Relaxed structures: ScSe

In ScSe, a fraction x of the Se atoms was replaced by Te. Every composition used one cell of 8 atoms with 4 of these sites, and the atoms and the lattice relaxed.

ScSe (Fm-3m), relaxed in rMS-RPBEl (VASP):
{"group": "Fm-3m", "cell": {"a": 5.499}, "sites": [["Sc", "4a", 0, 0, 0], ["Se", "4b", 0, 0, 0.5]]}

Sc4TeSe3 (Pm-3m), unstable to distortion according to a learned potential, relaxed in PBEsol (Quantum ESPRESSO):
{"group": "Pm-3m", "cell": {"a": 5.511}, "sites": [["Sc", "1a", 0, 0, 0], ["Sc", "3c", 0, 0.5, 0.5], ["Se", "3d", 0, 0, 0.5], ["Te", "1b", 0.5, 0.5, 0.5]]}

Sc4TeSe3 (Pm-3m), unstable to distortion according to a learned potential, relaxed in rMS-RPBEl (VASP):
{"group": "Pm-3m", "cell": {"a": 5.619}, "sites": [["Sc", "1a", 0, 0, 0], ["Sc", "3c", 0, 0.5, 0.5], ["Se", "3d", 0, 0, 0.5], ["Te", "1b", 0.5, 0.5, 0.5]]}

Sc2TeSe (P4/mmm), relaxed in PBEsol (Quantum ESPRESSO):
{"group": "P4/mmm", "cell": {"a": 3.973, "c": 5.615}, "sites": [["Sc", "1a", 0, 0, 0], ["Sc", "1d", 0.5, 0.5, 0.5], ["Se", "1c", 0.5, 0.5, 0], ["Te", "1b", 0, 0, 0.5]]}

Sc2TeSe (P4/mmm), relaxed in rMS-RPBEl (VASP):
{"group": "P4/mmm", "cell": {"a": 4.048, "c": 5.72}, "sites": [["Sc", "1a", 0, 0, 0], ["Sc", "1d", 0.5, 0.5, 0.5], ["Se", "1c", 0.5, 0.5, 0], ["Te", "1b", 0, 0, 0.5]]}

Sc4Te3Se (Pm-3m), unstable to distortion according to a learned potential, relaxed in r2SCAN (VASP):
{"group": "Pm-3m", "cell": {"a": 5.802}, "sites": [["Sc", "1b", 0.5, 0.5, 0.5], ["Sc", "3d", 0, 0, 0.5], ["Se", "1a", 0, 0, 0], ["Te", "3c", 0, 0.5, 0.5]]}

Sc4Te3Se (Pm-3m), unstable to distortion according to a learned potential, relaxed in PBEsol (Quantum ESPRESSO):
{"group": "Pm-3m", "cell": {"a": 5.714}, "sites": [["Sc", "1b", 0.5, 0.5, 0.5], ["Sc", "3d", 0, 0, 0.5], ["Se", "1a", 0, 0, 0], ["Te", "3c", 0, 0.5, 0.5]]}

Sc4Te3Se (Pm-3m), unstable to distortion according to a learned potential, relaxed in rMS-RPBEl (VASP):
{"group": "Pm-3m", "cell": {"a": 5.817}, "sites": [["Sc", "1b", 0.5, 0.5, 0.5], ["Sc", "3d", 0, 0, 0.5], ["Se", "1a", 0, 0, 0], ["Te", "3c", 0, 0.5, 0.5]]}

ScTe (Fm-3m), relaxed in r2SCAN (VASP):
{"group": "Fm-3m", "cell": {"a": 5.893}, "sites": [["Sc", "4a", 0, 0, 0], ["Te", "4b", 0, 0, 0.5]]}

ScTe (Fm-3m), relaxed in rMS-RPBEl (VASP):
{"group": "Fm-3m", "cell": {"a": 5.905}, "sites": [["Sc", "4a", 0, 0, 0], ["Te", "4b", 0, 0, 0.5]]}
